Relaxed structures: WMo

Films of WMo with (111) faces were cut to different thicknesses. Each has the bulk's composition, and bare surfaces. The in-plane lattice was held at the bulk's, and all atoms relaxed.

The (111) surface of WMo (Fd-3m), 3.6 Å film, relaxed in r2SCAN:
4
Lattice="4.4693 0 0 -2.2347 3.8706 0 0 0 15.7218" pbc="T T F"
W 0 2.58 6.706
Mo 0 0 7.547
Mo 2.235 1.29 8.175
W 0 2.58 9.016

The (111) surface of WMo (Fd-3m), 3.6 Å film, relaxed in PBEsol:
4
Lattice="4.4447 0 0 -2.2224 3.8492 0 0 0 15.7218" pbc="T T F"
W 0 2.566 6.706
Mo 0 0 7.548
Mo 2.222 1.283 8.174
W 0 2.566 9.015

The (111) surface of WMo (Fd-3m), 3.6 Å film, relaxed in r2SCAN+SOC:
4
Lattice="4.4695 0 0 -2.2348 3.8707 0 0 0 15.7218" pbc="T T F"
W 0 2.58 6.704
Mo 0 0 7.55
Mo 2.235 1.29 8.172
W 0 2.58 9.017

The (111) surface of WMo (Fd-3m), 7.3 Å film, relaxed in r2SCAN:
8
Lattice="4.4693 0 0 -2.2347 3.8706 0 0 0 19.3509" pbc="T T F"
W 0 2.58 6.745
Mo 0 0 7.452
Mo 2.235 1.29 8.132
W 0 2.58 9.244
W 0 0 10.107
Mo 2.235 1.29 11.219
Mo 0 2.58 11.899
W 0 0 12.605

The (111) surface of WMo (Fd-3m), 7.3 Å film, relaxed in PBEsol:
8
Lattice="4.4447 0 0 -2.2224 3.8492 0 0 0 19.3509" pbc="T T F"
W 0 2.566 6.757
Mo 0 0 7.462
Mo 2.222 1.283 8.14
W 0 2.566 9.251
W 0 0 10.1
Mo 2.222 1.283 11.211
Mo 0 2.566 11.889
W 0 0 12.594

The (111) surface of WMo (Fd-3m), 7.3 Å film, relaxed in r2SCAN+SOC:
8
Lattice="4.4695 0 0 -2.2348 3.8707 0 0 0 19.3509" pbc="T T F"
W 0 2.58 6.741
Mo 0 0 7.453
Mo 2.235 1.29 8.139
W 0 2.58 9.244
W 0 0 10.107
Mo 2.235 1.29 11.212
Mo 0 2.58 11.898
W 0 0 12.61

The (111) surface of WMo (Fd-3m), 10.9 Å film, relaxed in r2SCAN:
12
Lattice="4.4693 0 0 -2.2347 3.8706 0 0 0 22.98" pbc="T T F"
W 0 2.58 6.744
Mo 0 0 7.461
Mo 2.235 1.29 8.122
W 0 2.58 9.218
W 0 0 10.085
Mo 2.235 1.29 11.02
Mo 0 2.58 11.96
W 0 0 12.895
W 2.235 1.29 13.762
Mo 0 2.58 14.858
Mo 0 0 15.519
W 2.235 1.29 16.236

The (111) surface of WMo (Fd-3m), 10.9 Å film, relaxed in PBEsol:
12
Lattice="4.4447 0 0 -2.2224 3.8492 0 0 0 22.98" pbc="T T F"
W 0 2.566 6.765
Mo 0 0 7.481
Mo 2.222 1.283 8.135
W 0 2.566 9.238
W 0 0 10.094
Mo 2.222 1.283 11.018
Mo 0 2.566 11.962
W 0 0 12.886
W 2.222 1.283 13.742
Mo 0 2.566 14.845
Mo 0 0 15.499
W 2.222 1.283 16.215

The (111) surface of WMo (Fd-3m), 10.9 Å film, relaxed in r2SCAN+SOC:
12
Lattice="4.4695 0 0 -2.2348 3.8707 0 0 0 22.98" pbc="T T F"
W 0 2.58 6.74
Mo 0 0 7.46
Mo 2.235 1.29 8.126
W 0 2.58 9.219
W 0 0 10.086
Mo 2.235 1.29 11.021
Mo 0 2.58 11.959
W 0 0 12.894
W 2.235 1.29 13.761
Mo 0 2.58 14.854
Mo 0 0 15.52
W 2.235 1.29 16.24

The (111) surface of WMo (Fd-3m), 14.5 Å film, relaxed in r2SCAN:
16
Lattice="4.4693 0 0 -2.2347 3.8706 0 0 0 26.6091" pbc="T T F"
W 0 2.58 6.742
Mo 0 0 7.448
Mo 2.235 1.29 8.106
W 0 2.58 9.216
W 0 0 10.084
Mo 2.235 1.29 11.033
Mo 0 2.58 11.942
W 0 0 12.863
W 2.235 1.29 13.746
Mo 0 2.58 14.668
Mo 0 0 15.576
W 2.235 1.29 16.525
W 0 2.58 17.393
Mo 0 0 18.503
Mo 2.235 1.29 19.161
W 0 2.58 19.867

The (111) surface of WMo (Fd-3m), 14.5 Å film, relaxed in PBEsol:
16
Lattice="4.4447 0 0 -2.2224 3.8492 0 0 0 26.6091" pbc="T T F"
W 0 2.566 6.78
Mo 0 0 7.484
Mo 2.222 1.283 8.135
W 0 2.566 9.25
W 0 0 10.106
Mo 2.222 1.283 11.045
Mo 0 2.566 11.951
W 0 0 12.865
W 2.222 1.283 13.745
Mo 0 2.566 14.658
Mo 0 0 15.564
W 2.222 1.283 16.503
W 0 2.566 17.359
Mo 0 0 18.474
Mo 2.222 1.283 19.125
W 0 2.566 19.829

The (111) surface of WMo (Fd-3m), 14.5 Å film, relaxed in r2SCAN+SOC:
16
Lattice="4.4695 0 0 -2.2348 3.8707 0 0 0 26.6091" pbc="T T F"
W 0 2.58 6.738
Mo 0 0 7.447
Mo 2.235 1.29 8.108
W 0 2.58 9.217
W 0 0 10.085
Mo 2.235 1.29 11.031
Mo 0 2.58 11.942
W 0 0 12.862
W 2.235 1.29 13.747
Mo 0 2.58 14.667
Mo 0 0 15.578
W 2.235 1.29 16.524
W 0 2.58 17.392
Mo 0 0 18.501
Mo 2.235 1.29 19.163
W 0 2.58 19.871
